Crystal record: Sn3N4 (P31c)

Sn3N4 was built from Si3N4 (P31c) by replacing Si by Sn.

We optimised the atoms and lattice with plane-wave PBE in our DFT code, keeping the symmetry. We then ran the hybrid PBE0 (our DFT code) and r2SCAN (our DFT code) on the result. For comparison we relaxed it with the machine-learned potential MACE-MPA-0.

Computing times, on virtual CPUs of a shared Intel Xeon (Granite Rapids) server
Method | k-points | One run
PBE (our DFT code) | 3×3×4 | 2.7 min on 2 CPUs
r2SCAN (our DFT code) | 3×3×4 | 72 s on 2 CPUs
PBE0 (our DFT code) | 2×2×2 | 6.9 min on 2 CPUs
MACE-MPA-0 | n/a | under 1 s on 1 CPU
One run is the wall time to compute the 28-atom cell from scratch, at fixed geometry with those k-points, plus any analysis of its bands, orbitals and charges, which differs between methods.

Property | Method and value
Band gap (eV) | PBE gives 0.15, PBE0 gives 1.99, r2SCAN gives 0.49
Formation energy (eV/atom) | PBE gives 0.355, MACE-MPA-0 gives 0.244
Volume per atom (Å³) | PBE gives 17.41, MACE-MPA-0 gives 17.28
Bulk modulus (GPa) | PBE gives 110, MACE-MPA-0 gives 112
Harmonic-mean electron mass (m_e) | r2SCAN gives 0.107
Shear modulus (GPa) | PBE gives 44, MACE-MPA-0 gives 40

The PBE gap is so narrow that the bands may be crossed or inverted. Local-orbital PBE in the program CP2K disagrees on the formation energy, giving 0.483 eV/atom.

A sample of this composition has been made, with a cell that fits Fd-3m (Shemkunas et al., 2002).

At 0 K, PBE finds no imaginary vibration at the zone centre. In PBE it is unstable against its elements.

data_Sn3N4
_symmetry_space_group_name_H-M 'P31c'
_symmetry_Int_Tables_number 159
_cell_length_a 9.199
_cell_length_b 9.199
_cell_length_c 6.653
_cell_angle_alpha 90
_cell_angle_beta 90
_cell_angle_gamma 120
loop_
_atom_site_label
_atom_site_fract_x
_atom_site_fract_y
_atom_site_fract_z
N1 0.0425 0.6602 0.4666
N2 0 0 0.4908
N3 0.0136 0.3281 0.2366
N4 0.3333 0.6667 0.1275
Sn1 0.085 0.5789 0.1945
Sn2 0.0821 0.253 0.4949

Sn has 4 N at 2.04 to 2.08 Å.